Relaxed structures: SnO

In SnO, every Sn atom was replaced by Mg, Ni or Pb. Each began in the structure of SnO, and the atoms and the lattice relaxed within its symmetry.

SnO (Pmn21), relaxed in rVV10 (our DFT code):
{"group": "Pmn2_1", "cell": {"a": 3.41, "b": 5.887, "c": 3.927}, "sites": [["O", "2a", 0, 0.8843, 0.2779], ["Sn", "2a", 0, 0.2288, 0.4721]]}

SnO (Pmn21), relaxed in optB88-vdW (CP2K):
{"group": "Pmn2_1", "cell": {"a": 3.453, "b": 6.12, "c": 3.847}, "sites": [["O", "2a", 0, 0.8847, 0.2846], ["Sn", "2a", 0, 0.2214, 0.4654]]}

MgO (Fm-3m), relaxed in rVV10 (our DFT code):
{"group": "Fm-3m", "cell": {"a": 4.252}, "sites": [["Mg", "4b", 0, 0, 0.5], ["O", "4a", 0, 0, 0]]}

NiO (Fm-3m), spin-polarized, not the ground state, relaxed in rVV10 (our DFT code):
{"group": "Fm-3m", "cell": {"a": 4.245}, "sites": [["Ni", "4a", 0, 0, 0], ["O", "4b", 0, 0, 0.5]]}

PbO (Pmn21), relaxed in rVV10 (our DFT code):
{"group": "Pmn2_1", "cell": {"a": 3.574, "b": 6.023, "c": 3.624}, "sites": [["O", "2a", 0, 0.8563, 0.3398], ["Pb", "2a", 0, 0.2317, 0.4102]]}

PbO (Pmn21), relaxed in optB88-vdW (CP2K):
{"group": "Pmn2_1", "cell": {"a": 3.603, "b": 6.257, "c": 3.671}, "sites": [["O", "2a", 0, 0.8624, 0.3337], ["Pb", "2a", 0, 0.2228, 0.4163]]}

NiO (Pmn21), held on the lattice of SnO, spin-polarized, relaxed in rVV10 (our DFT code):
{"group": "Pmn2_1", "cell": {"a": 3.409, "b": 5.885, "c": 3.93}, "sites": [["Ni", "2a", 0, 0.0831, 0.5528], ["O", "2a", 0, 0.8752, 0.1972]]}
